Relaxed structures: SnPtSe4

Biaxial strain was applied to a sheet of SnPtSe4 in its plane. Positive strain is tensile. Only the atoms relaxed in the strained cells.

A sheet of SnPtSe4, relaxed in PBEsol (VASP):
6
Lattice="6.4922 0 0 0 3.7571 0 0 0 15.9823" pbc="T T F"
Se 2.011 0 6.491
Se 5.555 1.879 6.616
Pt 0 0 7.991
Sn 3.246 1.879 7.991
Se 0.937 1.879 9.366
Se 4.481 0 9.492

A sheet of SnPtSe4, relaxed in LDA (SIESTA):
6
Lattice="6.4894 0 0 0 3.7512 0 0 0 15.9823" pbc="T T F"
Se 2.02 0 6.475
Se 5.542 1.876 6.586
Pt 0 0 7.991
Sn 3.245 1.876 7.991
Se 0.947 1.876 9.396
Se 4.47 0 9.508

A sheet of SnPtSe4, +0.5% biaxial strain in its plane, relaxed in PBEsol (VASP):
6
Lattice="6.525 0 0 0 3.776 0 0 0 15.9823" pbc="T T F"
Se 2.019 0 6.499
Se 5.585 1.888 6.624
Pt 0 0 7.991
Sn 3.262 1.888 7.991
Se 0.94 1.888 9.358
Se 4.506 0 9.483

A sheet of SnPtSe4, +0.5% biaxial strain in its plane, relaxed in r2SCAN (GPAW):
6
Lattice="6.5465 0 0 0 3.7894 0 0 0 15.9823" pbc="T T F"
Se 2.041 0 6.5
Se 5.589 1.895 6.614
Pt 0 0 7.991
Sn 3.273 1.895 7.991
Se 0.957 1.895 9.368
Se 4.506 0 9.483

A sheet of SnPtSe4, +1% biaxial strain in its plane, relaxed in PBEsol (VASP):
6
Lattice="6.5574 0 0 0 3.7948 0 0 0 15.9823" pbc="T T F"
Se 2.027 0 6.507
Se 5.615 1.897 6.632
Pt 0 0 7.991
Sn 3.279 1.897 7.991
Se 0.942 1.897 9.35
Se 4.53 0 9.475

A sheet of SnPtSe4, +1% biaxial strain in its plane, relaxed in r2SCAN (GPAW):
6
Lattice="6.5791 0 0 0 3.8082 0 0 0 15.9823" pbc="T T F"
Se 2.049 0 6.507
Se 5.619 1.904 6.621
Pt 0 0 7.991
Sn 3.29 1.904 7.991
Se 0.96 1.904 9.361
Se 4.53 0 9.475

A sheet of SnPtSe4, +2% biaxial strain in its plane, relaxed in PBEsol (VASP):
6
Lattice="6.6224 0 0 0 3.8324 0 0 0 15.9823" pbc="T T F"
Se 2.043 0 6.524
Se 5.676 1.916 6.648
Pt 0 0 7.991
Sn 3.311 1.916 7.991
Se 0.947 1.916 9.335
Se 4.579 0 9.458

A sheet of SnPtSe4, +2% biaxial strain in its plane, relaxed in r2SCAN (GPAW):
6
Lattice="6.6442 0 0 0 3.846 0 0 0 15.9823" pbc="T T F"
Se 2.066 0 6.523
Se 5.679 1.923 6.635
Pt 0 0 7.991
Sn 3.322 1.923 7.991
Se 0.965 1.923 9.347
Se 4.578 0 9.459

A sheet of SnPtSe4, +2% biaxial strain in its plane, relaxed in LDA (SIESTA):
6
Lattice="6.619 0 0 0 3.8263 0 0 0 15.9823" pbc="T T F"
Se 2.052 0 6.507
Se 5.661 1.913 6.617
Pt 0 0 7.991
Sn 3.31 1.913 7.991
Se 0.958 1.913 9.365
Se 4.567 0 9.475
